TaCo8 (I4/mmm)

TaCo8 was built from TaNi8 (I4/mmm) by replacing Ni by Co.

Method
r2SCAN: meta-GGA DFT, gave the structure
HSE06: hybrid DFT, relaxed for itself
PBEsol: plane-wave DFT, relaxed for itself

Computing times, on virtual CPUs of a shared AMD EPYC server
Method | k-points | One run
r2SCAN | 9×9×9 | 2.2 min on 1 CPU
PBEsol | 9×9×9 | 82 s on 1 CPU
r2SCAN+rVV10 | 9×9×9 | 2.6 min on 2 CPUs
HSE06 | 9×9×9 | 87 s on 16 CPUs
PBEsol+DMFT (w2dynamics) | 10×10×10 | not given
One run is the wall time to compute the 9-atom cell from scratch, at fixed geometry with those k-points, plus any analysis of its bands, orbitals and charges, which differs between methods. DMFT's k-points and times are for primitive cells, which can have fewer atoms, and one run covers its bands and all the iterations of its loop.

r2SCAN tends to overstate a metal's moments. HSE06 tends to make a metal's bands too wide and its moments too large, so a GGA is often nearer to measurement. The density of states is a broadened average over interpolated bands, and can be 20% or more from the value at the Fermi level itself. The spins were started parallel, and another order may lie lower.

Structure
data_TaCo8
_symmetry_space_group_name_H-M 'I4/mmm'
_symmetry_Int_Tables_number 139
_cell_length_a 7.606
_cell_length_b 7.606
_cell_length_c 3.544
_cell_angle_alpha 90
_cell_angle_beta 90
_cell_angle_gamma 90
loop_
_atom_site_label
_atom_site_fract_x
_atom_site_fract_y
_atom_site_fract_z
Co1 0.3251 0.3251 0
Co2 0 0.3419 0
Ta1 0 0 0

Properties
Formation energy (eV/atom): r2SCAN gives 0.012, HSE06 gives −0.136, PBEsol gives −0.043
Spin moment per atom (μB): r2SCAN gives 1.32, HSE06 gives 1.56, PBEsol gives 1.09
Volume per atom (Å³): r2SCAN gives 11.39, HSE06 gives 12.47, PBEsol gives 11.01
Bulk modulus (GPa): r2SCAN gives 197, PBEsol gives 242
Density of states at E_F (states/eV per atom): r2SCAN gives 0.95, HSE06 gives 0.37, PBEsol gives 1.14
Shear modulus (GPa): r2SCAN gives 82, PBEsol gives 113

It has no band gap in r2SCAN, and the states at the Fermi level are mainly Co d. It has none in HSE06 either. Dynamical mean-field theory (PBEsol+DMFT in w2dynamics; U = 7.3 eV and J = 0.88 eV on Co d) describes the paramagnet at 600 K. Such results depend on U and J. The paramagnet is a Fermi liquid. It has a mass enhancement of 2.0 and no large unscreened d moment.

Stability
At 0 K, PBEsol finds no imaginary vibration at the zone centre.